Trigonal SnPbSi2S6 from first principles

This crystal was derived from PbSiS3 (R3c; itself made from Al2O3 by substitution) by replacing 50% of the Pb by Sn in an ordered pattern.

We optimised the atoms and lattice with plane-wave PBEsol in VASP, keeping the symmetry. We then ran the hybrid PBE0@PBE (GPAW) and SCAN (VASP) on the result. For comparison we relaxed it with the machine-learned potential PET-OMAD-S.

Computing times, on virtual CPUs of a shared server
Method | k-points | One run
PBEsol (VASP) | 5×5×5 | not given
SCAN (VASP) | 5×5×5 | not given
PBE0@PBE (GPAW) | 3×3×3 | 2.8 min on 4 CPUs
PET-OMAD-S | n/a | under 1 s on 1 CPU
One run is the wall time to compute the 10-atom cell from scratch, at fixed geometry with those k-points, plus any analysis of its bands, orbitals and charges, which differs between methods.

Spin-orbit coupling is left out of the properties listed below, though the crystal holds Pb. The formation energy's elemental references include the S8 molecule.

data_SnPbSi2S6
_symmetry_space_group_name_H-M 'R3'
_symmetry_Int_Tables_number 146
_cell_length_a 6.545
_cell_length_b 6.545
_cell_length_c 21.342
_cell_angle_alpha 90
_cell_angle_beta 90
_cell_angle_gamma 120
loop_
_atom_site_label
_atom_site_fract_x
_atom_site_fract_y
_atom_site_fract_z
Si1 0 0 0.9012
Si2 0 0 0.3998
S1 0.0022 0.6259 0.0688
S2 0.3423 0.0338 0.2367
Sn1 0 0 0.6418
Pb1 0 0 0.1406

Si has 3 S at 2.05 Å; Sn has 6 S at 2.82 to 2.88 Å; Pb has 6 S at 2.89 to 2.96 Å.

Property | Method and value
Band gap (eV) | PBEsol gives 1.09, PBE0@PBE gives 2.34, SCAN gives 1.28
Formation energy (eV/atom) | PBEsol gives −0.414, PET-OMAD-S gives −0.420
Volume per atom (Å³) | PBEsol gives 26.39, PET-OMAD-S gives 26.35
Harmonic-mean electron mass (m_e) | PBEsol gives 0.682
Harmonic-mean hole mass (m_e) | PBEsol gives 0.51

In PBEsol the gap is direct; the valence edge is mainly S p; the conduction edge is mainly Si p and S p.

At 0 K, PET-OMAD-S finds it unstable against strain.